Monoclinic AsSb3SeTe5 from first principles

This crystal was built from BiSb3SeTe5 (Cm; itself made from Sb2Te3 by substitution) by replacing Bi by As.

VASP relaxed the cell in PBE+D3(BJ), with PBE PAW potentials (As, Se, Sb, Te), a 450 eV cutoff, Gaussian smearing of 0.1 eV.

Computing times, on virtual CPUs of a shared server
Method | k-points | One run
PBE+D3(BJ) (VASP) | 8×8×3 | 3.6 min on 8 CPUs
One run is the wall time to compute the 10-atom cell from scratch, at fixed geometry with those k-points, plus any analysis of its bands, orbitals and charges, which differs between methods.

An atom moved by 0.9 Å as the cell relaxed, so its bonds may not be those that it was built with. The cell's proportions changed by 70% as it relaxed.

Monoclinic, Cm (No. 8), with a = 19.366 Å, b = 4.165 Å, c = 7.278 Å, β = 96.5°
Se 2a (0.6600, 0, 0.054)
Sb 2a (0.9504, 0, 0.137), 2a (0.0619, 0, 0.872), 2a (0.7404, 0, 0.757)
Te 2a (0.8322, 0, 0.428), 2a (0.1560, 0, 0.539), 2a (0.4670, 0, 0.676), 2a (0.5383, 0, 0.333), 2a (0.3403, 0, 0.951)
As 2a (0.2535, 0, 0.253)

Method | Formation energy (eV/atom) | Volume per atom (Å³)
PBE+D3(BJ) | −0.067 | 29.17

It has no band gap in PBE+D3(BJ).